Relaxed structures: CaMnIrGe2

Films of CaMnIrGe2 with (100) faces were cut to different thicknesses. Each has the bulk's composition, and bare surfaces. The in-plane lattice was held at the bulk's, and all atoms relaxed.

CaMnIrGe2 (I-4m2), spin-polarized, relaxed in r2SCAN:
{"group": "I-4m2", "cell": {"a": 4.041, "c": 10.878}, "sites": [["Ca", "2a", 0, 0, 0], ["Ge", "4e", 0, 0, 0.3815], ["Ir", "2d", 0, 0.5, 0.75], ["Mn", "2c", 0, 0.5, 0.25]]}

CaMnIrGe2 (I-4m2), spin-polarized, relaxed in r2SCAN+rVV10:
{"group": "I-4m2", "cell": {"a": 4.023, "c": 10.847}, "sites": [["Ca", "2a", 0, 0, 0], ["Ge", "4e", 0, 0, 0.382], ["Ir", "2d", 0, 0.5, 0.75], ["Mn", "2c", 0, 0.5, 0.25]]}

The (100) surface of CaMnIrGe2 (I-4m2), 4.0 Å film, spin-polarized, relaxed in r2SCAN:
10
Lattice="4.0415 0 0 0 10.8772 0 0 0 15.0054" pbc="T T F"
Ge 2.021 0.97 5.843
Mn 0 2.522 5.819
Ca 2.021 5.96 6.843
Ge 2.021 9.384 6.77
Ir 2.021 2.917 7.43
Ir 0 8.356 7.575
Ca 0 0.521 8.162
Ge 0 3.946 8.235
Ge 0 6.409 9.163
Mn 2.021 7.961 9.187

The (100) surface of CaMnIrGe2 (I-4m2), 4.0 Å film, spin-polarized, relaxed in PBEsol:
10
Lattice="4.0108 0 0 0 10.6962 0 0 0 15.0054" pbc="T T F"
Ge 2.005 0.997 5.789
Mn 0 2.478 5.955
Ge 2.005 9.239 6.682
Ca 2.005 5.826 6.857
Ir 2.005 2.853 7.474
Ir 0 8.201 7.531
Ca 0 0.477 8.149
Ge 0 3.891 8.323
Mn 2.005 7.826 9.051
Ge 0 6.345 9.217

The (100) surface of CaMnIrGe2 (I-4m2), 4.0 Å film, spin-polarized, relaxed in r2SCAN+rVV10:
10
Lattice="4.0228 0 0 0 10.8458 0 0 0 15.0054" pbc="T T F"
Ge 2.011 0.963 5.843
Mn 0 2.522 5.825
Ca 2.011 5.943 6.833
Ge 2.011 9.363 6.756
Ir 2.011 2.902 7.44
Ir 0 8.325 7.565
Ca 0 0.52 8.172
Ge 0 3.94 8.25
Ge 0 6.385 9.163
Mn 2.011 7.945 9.181

The (100) surface of CaMnIrGe2 (I-4m2), 6.0 Å film, spin-polarized, relaxed in r2SCAN:
15
Lattice="4.0415 0 0 0 10.8772 0 0 0 17.0107" pbc="T T F"
Ge 2.021 9.453 6.125
Ge 2.021 1.208 6.422
Ca 2.021 5.737 6.476
Ir 0 8.267 6.65
Mn 0 2.509 6.722
Ir 2.021 2.73 8.505
Ge 0 4.228 8.505
Ge 0 6.709 8.505
Mn 2.021 8.22 8.505
Ca 0 10.782 8.505
Mn 0 2.509 10.289
Ir 0 8.267 10.361
Ca 2.021 5.737 10.535
Ge 2.021 1.208 10.589
Ge 2.021 9.453 10.886

The (100) surface of CaMnIrGe2 (I-4m2), 6.0 Å film, spin-polarized, relaxed in PBEsol:
15
Lattice="4.0108 0 0 0 10.6962 0 0 0 17.0107" pbc="T T F"
Ge 2.005 9.353 6.235
Ge 2.005 1.235 6.402
Ca 2.005 5.576 6.485
Mn 0 2.5 6.729
Ir 0 8.109 6.685
Ir 2.005 2.665 8.505
Ge 0 4.132 8.505
Ge 0 6.578 8.505
Mn 2.005 8.027 8.505
Ca 0 10.623 8.505
Mn 0 2.5 10.282
Ir 0 8.109 10.325
Ca 2.005 5.576 10.526
Ge 2.005 1.235 10.609
Ge 2.005 9.353 10.775

The (100) surface of CaMnIrGe2 (I-4m2), 6.0 Å film, spin-polarized, relaxed in r2SCAN+rVV10:
15
Lattice="4.0228 0 0 0 10.8458 0 0 0 17.0107" pbc="T T F"
Ge 2.011 9.438 6.134
Ge 2.011 1.202 6.418
Ca 2.011 5.711 6.467
Mn 0 2.513 6.713
Ir 0 8.241 6.657
Ir 2.011 2.712 8.505
Ge 0 4.213 8.505
Ge 0 6.679 8.505
Mn 2.011 8.193 8.505
Ca 0 10.76 8.505
Mn 0 2.513 10.298
Ir 0 8.241 10.353
Ca 2.011 5.711 10.543
Ge 2.011 1.202 10.592
Ge 2.011 9.438 10.877

The (100) surface of CaMnIrGe2 (I-4m2), 8.0 Å film, spin-polarized, relaxed in r2SCAN:
20
Lattice="4.0415 0 0 0 10.8772 0 0 0 19.0161" pbc="T T F"
Ge 2.021 1.17 6.229
Ge 2.021 9.387 6.206
Mn 0 2.5 6.516
Ca 2.021 5.832 6.589
Ir 0 8.259 6.842
Ir 2.021 2.724 8.263
Ca 0 10.833 8.345
Ge 0 4.199 8.354
Mn 2.021 8.191 8.645
Ge 0 6.729 8.742
Ge 2.021 1.29 10.274
Mn 0 2.753 10.371
Ca 2.021 5.394 10.671
Ge 2.021 9.638 10.663
Ir 0 8.163 10.753
Ir 2.021 2.82 12.174
Ca 0 0.393 12.427
Mn 2.021 7.939 12.5
Ge 0 3.948 12.81
Ge 0 6.609 12.787

The (100) surface of CaMnIrGe2 (I-4m2), 8.0 Å film, spin-polarized, relaxed in PBEsol:
20
Lattice="4.0108 0 0 0 10.6962 0 0 0 19.0161" pbc="T T F"
Ge 2.005 1.221 6.231
Ge 2.005 9.291 6.212
Mn 0 2.52 6.625
Ca 2.005 5.621 6.638
Ir 0 8.097 6.812
Ir 2.005 2.68 8.302
Ca 0 10.643 8.34
Ge 0 4.101 8.524
Mn 2.005 8.03 8.542
Ge 0 6.625 8.734
Ge 2.005 1.277 10.282
Mn 0 2.682 10.474
Ge 2.005 9.449 10.492
Ca 2.005 5.295 10.676
Ir 0 8.029 10.714
Ir 2.005 2.749 12.204
Ca 0 0.273 12.378
Mn 2.005 7.868 12.391
Ge 0 3.942 12.804
Ge 0 6.569 12.785

The (100) surface of CaMnIrGe2 (I-4m2), 8.0 Å film, spin-polarized, relaxed in r2SCAN+rVV10:
20
Lattice="4.0228 0 0 0 10.8458 0 0 0 19.0161" pbc="T T F"
Ge 2.011 1.169 6.239
Ge 2.011 9.374 6.207
Mn 0 2.506 6.526
Ca 2.011 5.802 6.578
Ir 0 8.231 6.84
Ir 2.011 2.713 8.28
Ge 0 4.189 8.37
Ca 0 10.803 8.351
Mn 2.011 8.166 8.635
Ge 0 6.7 8.736
Ge 2.011 1.277 10.28
Mn 0 2.743 10.381
Ge 2.011 9.611 10.646
Ca 2.011 5.38 10.665
Ir 0 8.136 10.736
Ir 2.011 2.808 12.177
Ca 0 0.379 12.438
Mn 2.011 7.929 12.49
Ge 0 3.951 12.809
Ge 0 6.592 12.778
